Relaxed structures: Ir8Ni

A uniaxial stress strained Ir8Ni along [100]. Positive strain is tensile. Indices refer to the conventional cell of the ordered crystal (I4/mmm). On the cubic axes of the simpler crystal in which Ni and Ir aren't told apart, [100] is of the type <110>. The atoms and the rest of the lattice relaxed, so that the only stress is the imposed one.

Ir8Ni (I4/mmm), relaxed in PBEsol:
{"group": "I4/mmm", "cell": {"a": 8.06, "c": 3.803}, "sites": [["Ir", "8h", 0.1671, 0.1671, 0.5], ["Ir", "8i", 0, 0.3328, 0], ["Ni", "2a", 0, 0, 0]]}

Ir8Ni (I4/mmm), relaxed in HSE06:
{"group": "I4/mmm", "cell": {"a": 8.05, "c": 3.797}, "sites": [["Ir", "8h", 0.1678, 0.1678, 0.5], ["Ir", "8i", 0, 0.3332, 0], ["Ni", "2a", 0, 0, 0]]}

Ir8Ni (I4/mmm), -1.5% uniaxial strain along [100], relaxed in r2SCAN:
{"group": "Immm", "cell": {"a": 3.837, "b": 7.968, "c": 8.105}, "sites": [["Ir", "4g", 0, 0.3317, 0], ["Ir", "4i", 0, 0, 0.3335], ["Ir", "8l", 0, 0.3333, 0.3324], ["Ni", "2a", 0, 0, 0]]}

Ir8Ni (I4/mmm), -1.5% uniaxial strain along [100], relaxed in PBEsol:
{"group": "Immm", "cell": {"a": 3.824, "b": 7.939, "c": 8.075}, "sites": [["Ir", "4g", 0, 0.3317, 0], ["Ir", "4i", 0, 0, 0.3334], ["Ir", "8l", 0, 0.3333, 0.3325], ["Ni", "2a", 0, 0, 0]]}

Ir8Ni (I4/mmm), -1.5% uniaxial strain along [100], relaxed in HSE06:
{"group": "Immm", "cell": {"a": 3.819, "b": 7.929, "c": 8.066}, "sites": [["Ir", "4g", 0, 0.3319, 0], ["Ir", "4i", 0, 0, 0.3336], ["Ir", "8l", 0, 0.3327, 0.3317], ["Ni", "2a", 0, 0, 0]]}

Ir8Ni (I4/mmm), -0.75% uniaxial strain along [100], relaxed in r2SCAN:
{"group": "Immm", "cell": {"a": 3.827, "b": 8.029, "c": 8.098}, "sites": [["Ir", "4g", 0, 0.3323, 0], ["Ir", "4i", 0, 0, 0.3332], ["Ir", "8l", 0, 0.3331, 0.3326], ["Ni", "2a", 0, 0, 0]]}

Ir8Ni (I4/mmm), -0.75% uniaxial strain along [100], relaxed in PBEsol:
{"group": "Immm", "cell": {"a": 3.813, "b": 7.999, "c": 8.067}, "sites": [["Ir", "4g", 0, 0.3323, 0], ["Ir", "4i", 0, 0, 0.3331], ["Ir", "8l", 0, 0.3331, 0.3327], ["Ni", "2a", 0, 0, 0]]}

Ir8Ni (I4/mmm), -0.75% uniaxial strain along [100], relaxed in HSE06:
{"group": "Immm", "cell": {"a": 3.808, "b": 7.989, "c": 8.058}, "sites": [["Ir", "4g", 0, 0.3325, 0], ["Ir", "4i", 0, 0, 0.3334], ["Ir", "8l", 0, 0.3325, 0.3319], ["Ni", "2a", 0, 0, 0]]}

Ir8Ni (I4/mmm), +0.75% uniaxial strain along [100], relaxed in r2SCAN:
{"group": "Immm", "cell": {"a": 3.806, "b": 8.081, "c": 8.15}, "sites": [["Ir", "4g", 0, 0.3326, 0], ["Ir", "4i", 0, 0, 0.3335], ["Ir", "8l", 0, 0.3331, 0.3326], ["Ni", "2a", 0, 0, 0]]}

Ir8Ni (I4/mmm), +0.75% uniaxial strain along [100], relaxed in PBEsol:
{"group": "Immm", "cell": {"a": 3.792, "b": 8.052, "c": 8.12}, "sites": [["Ir", "4g", 0, 0.3325, 0], ["Ir", "4i", 0, 0, 0.3334], ["Ir", "8l", 0, 0.3331, 0.3327], ["Ni", "2a", 0, 0, 0]]}

Ir8Ni (I4/mmm), +0.75% uniaxial strain along [100], relaxed in HSE06:
{"group": "Immm", "cell": {"a": 3.787, "b": 8.042, "c": 8.11}, "sites": [["Ir", "4g", 0, 0.333, 0], ["Ir", "4i", 0, 0, 0.3338], ["Ir", "8l", 0, 0.3325, 0.3319], ["Ni", "2a", 0, 0, 0]]}

Ir8Ni (I4/mmm), +1.5% uniaxial strain along [100], relaxed in r2SCAN:
{"group": "Immm", "cell": {"a": 3.795, "b": 8.073, "c": 8.211}, "sites": [["Ir", "4g", 0, 0.3323, 0], ["Ir", "4i", 0, 0, 0.3342], ["Ir", "8l", 0, 0.3333, 0.3324], ["Ni", "2a", 0, 0, 0]]}

Ir8Ni (I4/mmm), +1.5% uniaxial strain along [100], relaxed in PBEsol:
{"group": "Immm", "cell": {"a": 3.782, "b": 8.044, "c": 8.181}, "sites": [["Ir", "4g", 0, 0.3322, 0], ["Ir", "4i", 0, 0, 0.334], ["Ir", "8l", 0, 0.3333, 0.3325], ["Ni", "2a", 0, 0, 0]]}

Ir8Ni (I4/mmm), +1.5% uniaxial strain along [100], relaxed in HSE06:
{"group": "Immm", "cell": {"a": 3.777, "b": 8.034, "c": 8.17}, "sites": [["Ir", "4g", 0, 0.3328, 0], ["Ir", "4i", 0, 0, 0.3345], ["Ir", "8l", 0, 0.3327, 0.3317], ["Ni", "2a", 0, 0, 0]]}

Ir8Ni (I4/mmm), +1.5% uniaxial strain along [100], other dimensions held, relaxed in r2SCAN:
{"group": "Immm", "cell": {"a": 3.816, "b": 8.09, "c": 8.211}, "sites": [["Ir", "4g", 0, 0.3323, 0], ["Ir", "4i", 0, 0, 0.334], ["Ir", "8l", 0, 0.3331, 0.3323], ["Ni", "2a", 0, 0, 0]]}

Ir8Ni (I4/mmm), +1.5% uniaxial strain along [100], other dimensions held, relaxed in PBEsol:
{"group": "Immm", "cell": {"a": 3.802, "b": 8.059, "c": 8.181}, "sites": [["Ir", "4g", 0, 0.3323, 0], ["Ir", "4i", 0, 0, 0.3339], ["Ir", "8l", 0, 0.3331, 0.3323], ["Ni", "2a", 0, 0, 0]]}

Ir8Ni (I4/mmm), +1.5% uniaxial strain along [100], other dimensions held, relaxed in HSE06:
{"group": "Immm", "cell": {"a": 3.798, "b": 8.05, "c": 8.17}, "sites": [["Ir", "4g", 0, 0.3327, 0], ["Ir", "4i", 0, 0, 0.3343], ["Ir", "8l", 0, 0.3325, 0.3315], ["Ni", "2a", 0, 0, 0]]}
